Relaxed structures: Ca2CdO3

In Ca2CdO3, every Ca atom was replaced by Sr or Ba. Each began in the structure of Ca2CdO3, and the atoms and the lattice relaxed within its symmetry.

Ca2CdO3 (P-3m1), relaxed in LAK (VASP):
{"group": "P-3m1", "cell": {"a": 3.421, "c": 8.261}, "sites": [["Ca", "2d", "1/3", "2/3", 0.3313], ["Cd", "1a", 0, 0, 0], ["O", "1b", 0, 0, 0.5], ["O", "2d", "1/3", "2/3", 0.8315]]}

Sr2CdO3 (P-3m1), relaxed in LAK (VASP):
{"group": "P-3m1", "cell": {"a": 3.605, "c": 8.629}, "sites": [["Cd", "1a", 0, 0, 0], ["O", "1b", 0, 0, 0.5], ["O", "2d", "1/3", "2/3", 0.8466], ["Sr", "2d", "1/3", "2/3", 0.3232]]}

Sr2CdO3 (P-3m1), relaxed in LDA (SIESTA):
{"group": "P-3m1", "cell": {"a": 3.518, "c": 8.333}, "sites": [["Cd", "1a", 0, 0, 0], ["O", "1b", 0, 0, 0.5], ["O", "2d", "1/3", "2/3", 0.8487], ["Sr", "2d", "1/3", "2/3", 0.3217]]}

Ba2CdO3 (P-3m1), unstable to distortion according to a learned potential, relaxed in LAK (VASP):
{"group": "P-3m1", "cell": {"a": 3.791, "c": 9.08}, "sites": [["Ba", "2d", "1/3", "2/3", 0.3156], ["Cd", "1a", 0, 0, 0], ["O", "1b", 0, 0, 0.5], ["O", "2d", "1/3", "2/3", 0.8611]]}

Ba2CdO3 (P-3m1), unstable to distortion according to a learned potential, relaxed in LDA (SIESTA):
{"group": "P-3m1", "cell": {"a": 3.695, "c": 8.758}, "sites": [["Ba", "2d", "1/3", "2/3", 0.3133], ["Cd", "1a", 0, 0, 0], ["O", "1b", 0, 0, 0.5], ["O", "2d", "1/3", "2/3", 0.8643]]}

Sr2CdO3 (P-3m1), held on the lattice of Ca2CdO3, relaxed in r2SCAN (VASP):
{"group": "P-3m1", "cell": {"a": 3.396, "c": 8.173}, "sites": [["Cd", "1a", 0, 0, 0], ["O", "1b", 0, 0, 0.5], ["O", "2d", "1/3", "2/3", 0.8496], ["Sr", "2d", "1/3", "2/3", 0.3218]]}

Sr2CdO3 (P-3m1), held on the lattice of Ca2CdO3, relaxed in PBEsol (Quantum ESPRESSO):
{"group": "P-3m1", "cell": {"a": 3.376, "c": 8.092}, "sites": [["Cd", "1a", 0, 0, 0], ["O", "1b", 0, 0, 0.5], ["O", "2d", "1/3", "2/3", 0.8486], ["Sr", "2d", "1/3", "2/3", 0.3217]]}

Sr2CdO3 (P-3m1), held on the lattice of Ca2CdO3, relaxed in LAK (VASP):
{"group": "P-3m1", "cell": {"a": 3.421, "c": 8.262}, "sites": [["Cd", "1a", 0, 0, 0], ["O", "1b", 0, 0, 0.5], ["O", "2d", "1/3", "2/3", 0.8482], ["Sr", "2d", "1/3", "2/3", 0.3229]]}

Sr2CdO3 (P-3m1), held on the lattice of Ca2CdO3, relaxed in LDA (SIESTA):
{"group": "P-3m1", "cell": {"a": 3.339, "c": 8.003}, "sites": [["Cd", "1a", 0, 0, 0], ["O", "1b", 0, 0, 0.5], ["O", "2d", "1/3", "2/3", 0.8498], ["Sr", "2d", "1/3", "2/3", 0.3215]]}
